La2Ni2Cu4P5 (I4/mmm)

The starting structure is that of Sr2Cu6P5 (I4/mmm), with the Cu on one of its sites replaced by Ni, and Sr replaced by La.

Method
VASP relaxed the atoms and the lattice in PBE, with PBE PAW potentials (P, Ni_pv, Cu, La), a 520 eV cutoff, Gaussian smearing of 0.1 eV and 7×7×7 k-points along the computed cell's own vectors. The spins are collinear and spin–orbit coupling is left out, so no moment has an orbital part. An atom's moment is the part within a sphere round it, so the atoms' moments needn't add up to the cell's.

Computing times, on virtual CPUs of a shared server
Method | k-points | Work | Runs | Total CPU time
PBE (VASP) | 7×7×7 | 1 cell of 13 atoms, relaxed | 8 | 4.4 h
A total includes any relaxation, mostly from another method's geometry, and further runs for band edges, spin states, other properties or references, whose cells and meshes can differ.

The PBE formation energy is against the pure elements, each relaxed by the same method, and has no fitted corrections. In a test on known compounds, such values lay typically 0.05 eV per atom from measured enthalpies, and over 0.18 in one case of ten. It doesn't show whether the crystal is stable against other compounds.

Structure
The crystal is tetragonal, I4/mmm (No. 139), with a = 4.039 Å, c = 24.655 Å. These and the sites are of the conventional cell, and the computed one has 13 atoms.

Element | Site | Position | Spin moment in PBE (μB)
P | 2b | 0, 0, 1/2 | 0.00
P | 4e | 0, 0, 0.1085 | 0.00
P | 4e | 0, 0, 0.2051 | 0.00
Ni | 4d | 0, 1/2, 1/4 | 0.00
Cu | 8g | 0, 1/2, 0.0524 | 0.00
La | 4e | 0, 0, 0.3478 | 0.00

Results
Property | Method and value
Net spin moment of the 13-atom cell | PBE gives 0.00 μB
Formation energy | PBE gives −0.708 eV/atom
Volume | PBE gives 15.47 Å³ per atom

In PBE the state given has no atom with a moment of 0.1 μB or more, and no gap or one of under 0.1 eV. Its spins started with sizes of 1.5 μB on Ni. The crystal was first relaxed from a start with parallel spins, and two other patterns of signs were then tried at that geometry. Both ended with much the same moments as the first. An order that wasn't tried may lie lower. The relaxation kept the symmetry of the atoms and their starting spins. Any distortions of under 0.02 Å were then averaged out.